Nb6WC2O5 (P3m1)

This crystal was built from Nb6WC2N5 (P3m1; itself made from NbN by substitution) by replacing N by O.

Method
PBEsol: plane-wave DFT (VASP), gave the structure
PET-OMAD-S: machine-learned potential, relaxed for itself

Computing times, on virtual CPUs of a shared server
Method | k-points | One run
PBEsol (VASP) | 12×12×2 | 3.2 min on 4 CPUs
revTPSS (VASP) | 12×12×2 | 48 min on 4 CPUs
PET-OMAD-S | n/a | under 1 s on 1 CPU
One run is the wall time to compute the 14-atom cell from scratch, at fixed geometry with those k-points, plus any analysis of its bands, orbitals and charges, which differs between methods.

An atom moved by 1.0 Å as the cell relaxed, so its bonds may not be those that it was built with. The density of states is a broadened average over interpolated bands, and can be 20% or more from the value at the Fermi level itself. The formation energy's elemental references include diamond-cubic C.

Structure
data_Nb6WC2O5
_symmetry_space_group_name_H-M 'P3m1'
_symmetry_Int_Tables_number 156
_cell_length_a 2.908
_cell_length_b 2.908
_cell_length_c 22.447
_cell_angle_alpha 90
_cell_angle_beta 90
_cell_angle_gamma 120
loop_
_atom_site_label
_atom_site_fract_x
_atom_site_fract_y
_atom_site_fract_z
C1 0 0 0.0194
C2 0 0 0.2815
O1 0 0 0.1506
O2 0 0 0.4127
O3 0 0 0.5533
O4 0 0 0.6699
O5 0 0 0.8888
Nb1 0.3333 0.6667 0.0831
Nb2 0.3333 0.6667 0.218
Nb3 0.3333 0.6667 0.3448
Nb4 0.3333 0.6667 0.4815
Nb5 0.3333 0.6667 0.6178
Nb6 0.3333 0.6667 0.9562
W1 0.3333 0.6667 0.8225

Properties
Property | PBEsol | PET-OMAD-S
Formation energy (eV/atom) | −1.241 | n/a
Volume per atom (Å³) | 11.75 | 11.77
Density of states within 0.4 eV of E_F (states/eV per atom) | 0.34 | n/a

It has no band gap in PBEsol, and the states at the Fermi level are mainly Nb d and W d.

Stability
At 0 K, PET-OMAD-S finds it unstable against strain.